Mg6RhIn2 (P-62m)

The starting structure is a calculated one from the Alexandria database (agm005766689).

Method
Our DFT code relaxed the cell in r2SCAN, with our DFT code's soft PAW datasets, plane waves to 500 eV, Gaussian smearing of 0.1 eV. A copy was also relaxed with PBEsol (our DFT code) and the machine-learned potential MACE-MPA-0.

Computing times, on virtual CPUs of a shared AMD EPYC server
Method | k-points | One run
r2SCAN (our DFT code) | 5×5×10 | 68 s on 1 CPU
r2SCAN (VASP) | 5×5×10 | not given
PBEsol (our DFT code) | 5×5×10 | 36 s on 1 CPU
MS1 (VASP) | 5×5×10 | not given
SCAN (VASP) | 5×5×10 | not given
HSE06 (our DFT code) | 5×5×10 | 62 s on 8 CPUs
MACE-MPA-0 | n/a | under 1 s on 1 CPU
PBEsol+DMFT (w2dynamics) | 10×6×6 | not given
One run is the wall time to compute the 9-atom cell from scratch, at fixed geometry with those k-points, plus any analysis of its bands, orbitals and charges, which differs between methods. DMFT's k-points and times are for primitive cells, which can have fewer atoms, and one run covers its bands and all the iterations of its loop.

The resistivity is only the part that phonons cause in a perfect, ordered crystal, by the Boltzmann equation with harmonic phonons and no thermal expansion. In tests, half of 74 compounds measured 1.1 to 2 times r2SCAN's value, or 1.2 to 2.1 times PBEsol's, in part from their defects. A quarter measured more, carbides often several times as much, and a few about a third less than was computed. The mean over directions is the inverse of the mean conductivity, and is near a polycrystal's value.

Structure
The crystal is hexagonal (P-62m). Its primitive cell in POSCAR format:
Mg6RhIn2
1.0
8.1108 0 0
-4.0554 7.0242 0
0 0 3.267
Mg Rh In
6 1 2
Direct
0.3576 0 0
0.6424 0.6424 0
0 0.3576 0
0.742 0 0.5
0.258 0.258 0.5
0 0.742 0.5
0 0 0
0.3333 0.6667 0.5
0.6667 0.3333 0.5

Properties
Property | r2SCAN | PBEsol | MACE-MPA-0
Formation energy (eV/atom) | −0.253 | −0.224 | −0.235
Volume per atom (Å³) | 20.68 | 20.47 | 21.19
Resistivity from phonons at 300 K (mean over directions), in μΩ cm | n/a | 12.9 | n/a
Bulk modulus (GPa) | n/a | 52 | 43

It has no band gap in r2SCAN. It has none in HSE06 either. Dynamical mean-field theory (PBEsol+DMFT in w2dynamics; U = 4.5 eV and J = 0.67 eV on Rh d) describes the paramagnet at 600 K. Such results depend on U and J. The paramagnet is a Fermi liquid. It has a mass enhancement of 1.0 and no large unscreened d moment.

Stability
At 0 K, PBEsol finds no imaginary vibration in a supercell of 144 atoms.